Mg8SeTe7 (P3m1)

This crystal was modelled from Zn8SeTe7 (P3m1; itself made from ZnTe by substitution) by replacing Zn by Mg.

Method
r2SCAN: meta-GGA DFT (our DFT code), gave the structure
HSE06: hybrid DFT (our DFT code), relaxed for itself
PBEsol: plane-wave DFT (our DFT code), relaxed for itself

Computing times, on virtual CPUs of a shared AMD EPYC server
Method | k-points | One run
r2SCAN (our DFT code) | 8×8×1 | 92 s on 2 CPUs
PBEsol (our DFT code) | 8×8×1 | 74 s on 1 CPU
r2SCAN+rVV10 (our DFT code) | 8×8×1 | 54 s on 2 CPUs
TASK (VASP) | 8×8×1 | not given
HSE06 (our DFT code) | 8×8×1 | 3 min on 8 CPUs
One run is the wall time to compute the 16-atom cell from scratch, at fixed geometry with those k-points, plus any analysis of its bands, orbitals and charges, which differs between methods.

Spin-orbit coupling is left out of the properties listed below, though the crystal holds Te.

Structure
The crystal is trigonal (P3m1). Its primitive cell in POSCAR format:
Mg8SeTe7
1.0
2.2664 0 3.9255
-4.5328 0 0
0 -29.5058 0
Mg Se Te
8 1 7
Direct
0.3333 0.6667 0.0032
0.6667 0.3333 0.1305
0.3333 0.6667 0.2582
0.6667 0.3333 0.3669
0.3333 0.6667 0.494
0.6667 0.3333 0.6213
0.3333 0.6667 0.7486
0.6667 0.3333 0.8759
0.3333 0.6667 0.3452
0.3333 0.6667 0.0983
0.6667 0.3333 0.2256
0.6667 0.3333 0.4619
0.3333 0.6667 0.5891
0.6667 0.3333 0.7164
0.3333 0.6667 0.8437
0.6667 0.3333 0.971

Properties
Property | r2SCAN | HSE06 | PBEsol
Band gap (eV) | 2.71 | 2.93 | 2.03
Formation energy (eV/atom) | −1.102 | −1.080 | −0.867
Volume per atom (Å³) | 32.81 | 32.78 | 32.41
Harmonic-mean electron mass (m_e) | 0.291 | 0.262 | n/a
Harmonic-mean hole mass (m_e) | 0.67 | 0.62 | n/a

In r2SCAN the gap is direct; the valence edge is mainly Te p. TASK in the program VASP disagrees on the band gap, giving 4.27 eV.

Stability
At 0 K, r2SCAN finds no imaginary vibration at the zone centre.